Relaxed structures: Hf3Ge2

Hydrostatic pressure was applied to Hf3Ge2. The atoms and the lattice relaxed at each pressure.

Hf3Ge2 (P4/mbm), relaxed in HSE03:
{"group": "P4/mbm", "cell": {"a": 7.126, "c": 3.719}, "sites": [["Ge", "4g", 0.1306, 0.3694, 0], ["Hf", "2a", 0, 0, 0], ["Hf", "4h", 0.1699, 0.6699, 0.5]]}

Hf3Ge2 (P4/mbm), at 2.5 GPa, relaxed in r2SCAN:
{"group": "P4/mbm", "cell": {"a": 7.082, "c": 3.674}, "sites": [["Ge", "4g", 0.1304, 0.3696, 0], ["Hf", "2a", 0, 0, 0], ["Hf", "4h", 0.1702, 0.6702, 0.5]]}

Hf3Ge2 (P4/mbm), at 2.5 GPa, relaxed in PBEsol:
{"group": "P4/mbm", "cell": {"a": 7.054, "c": 3.621}, "sites": [["Ge", "4g", 0.13, 0.37, 0], ["Hf", "2a", 0, 0, 0], ["Hf", "4h", 0.1708, 0.6708, 0.5]]}

Hf3Ge2 (P4/mbm), at 2.5 GPa, relaxed in HSE03:
{"group": "P4/mbm", "cell": {"a": 7.089, "c": 3.694}, "sites": [["Ge", "4g", 0.1303, 0.3697, 0], ["Hf", "2a", 0, 0, 0], ["Hf", "4h", 0.1702, 0.6702, 0.5]]}

Hf3Ge2 (P4/mbm), at 2.5 GPa, relaxed in HSE06:
{"group": "P4/mbm", "cell": {"a": 7.085, "c": 3.693}, "sites": [["Ge", "4g", 0.1303, 0.3697, 0], ["Hf", "2a", 0, 0, 0], ["Hf", "4h", 0.1701, 0.6701, 0.5]]}

Hf3Ge2 (P4/mbm), at 5 GPa, relaxed in r2SCAN:
{"group": "P4/mbm", "cell": {"a": 7.055, "c": 3.643}, "sites": [["Ge", "4g", 0.1302, 0.3698, 0], ["Hf", "2a", 0, 0, 0], ["Hf", "4h", 0.1705, 0.6705, 0.5]]}

Hf3Ge2 (P4/mbm), at 5 GPa, relaxed in PBEsol:
{"group": "P4/mbm", "cell": {"a": 7.019, "c": 3.599}, "sites": [["Ge", "4g", 0.1297, 0.3703, 0], ["Hf", "2a", 0, 0, 0], ["Hf", "4h", 0.1711, 0.6711, 0.5]]}

Hf3Ge2 (P4/mbm), at 5 GPa, relaxed in HSE03:
{"group": "P4/mbm", "cell": {"a": 7.06, "c": 3.667}, "sites": [["Ge", "4g", 0.1301, 0.3699, 0], ["Hf", "2a", 0, 0, 0], ["Hf", "4h", 0.1704, 0.6704, 0.5]]}

Hf3Ge2 (P4/mbm), at 5 GPa, relaxed in HSE06:
{"group": "P4/mbm", "cell": {"a": 7.05, "c": 3.671}, "sites": [["Ge", "4g", 0.13, 0.37, 0], ["Hf", "2a", 0, 0, 0], ["Hf", "4h", 0.1704, 0.6704, 0.5]]}

Hf3Ge2 (P4/mbm), at 7.5 GPa, relaxed in r2SCAN:
{"group": "P4/mbm", "cell": {"a": 7.025, "c": 3.619}, "sites": [["Ge", "4g", 0.1299, 0.3701, 0], ["Hf", "2a", 0, 0, 0], ["Hf", "4h", 0.1707, 0.6707, 0.5]]}

Hf3Ge2 (P4/mbm), at 7.5 GPa, relaxed in PBEsol:
{"group": "P4/mbm", "cell": {"a": 6.988, "c": 3.578}, "sites": [["Ge", "4g", 0.1294, 0.3706, 0], ["Hf", "2a", 0, 0, 0], ["Hf", "4h", 0.1713, 0.6713, 0.5]]}

Hf3Ge2 (P4/mbm), at 7.5 GPa, relaxed in HSE03:
{"group": "P4/mbm", "cell": {"a": 7.033, "c": 3.637}, "sites": [["Ge", "4g", 0.1299, 0.3701, 0], ["Hf", "2a", 0, 0, 0], ["Hf", "4h", 0.1706, 0.6706, 0.5]]}

Hf3Ge2 (P4/mbm), at 7.5 GPa, relaxed in HSE06:
{"group": "P4/mbm", "cell": {"a": 7.021, "c": 3.646}, "sites": [["Ge", "4g", 0.1298, 0.3702, 0], ["Hf", "2a", 0, 0, 0], ["Hf", "4h", 0.1706, 0.6706, 0.5]]}

Hf3Ge2 (P4/mbm), at 10 GPa, relaxed in r2SCAN:
{"group": "P4/mbm", "cell": {"a": 6.995, "c": 3.597}, "sites": [["Ge", "4g", 0.1296, 0.3704, 0], ["Hf", "2a", 0, 0, 0], ["Hf", "4h", 0.171, 0.671, 0.5]]}

Hf3Ge2 (P4/mbm), at 10 GPa, relaxed in PBEsol:
{"group": "P4/mbm", "cell": {"a": 6.958, "c": 3.558}, "sites": [["Ge", "4g", 0.1291, 0.3709, 0], ["Hf", "2a", 0, 0, 0], ["Hf", "4h", 0.1716, 0.6716, 0.5]]}

Hf3Ge2 (P4/mbm), at 10 GPa, relaxed in HSE03:
{"group": "P4/mbm", "cell": {"a": 7.007, "c": 3.611}, "sites": [["Ge", "4g", 0.1297, 0.3703, 0], ["Hf", "2a", 0, 0, 0], ["Hf", "4h", 0.1709, 0.6709, 0.5]]}

Hf3Ge2 (P4/mbm), at 10 GPa, relaxed in HSE06:
{"group": "P4/mbm", "cell": {"a": 7.002, "c": 3.612}, "sites": [["Ge", "4g", 0.1297, 0.3703, 0], ["Hf", "2a", 0, 0, 0], ["Hf", "4h", 0.1708, 0.6708, 0.5]]}
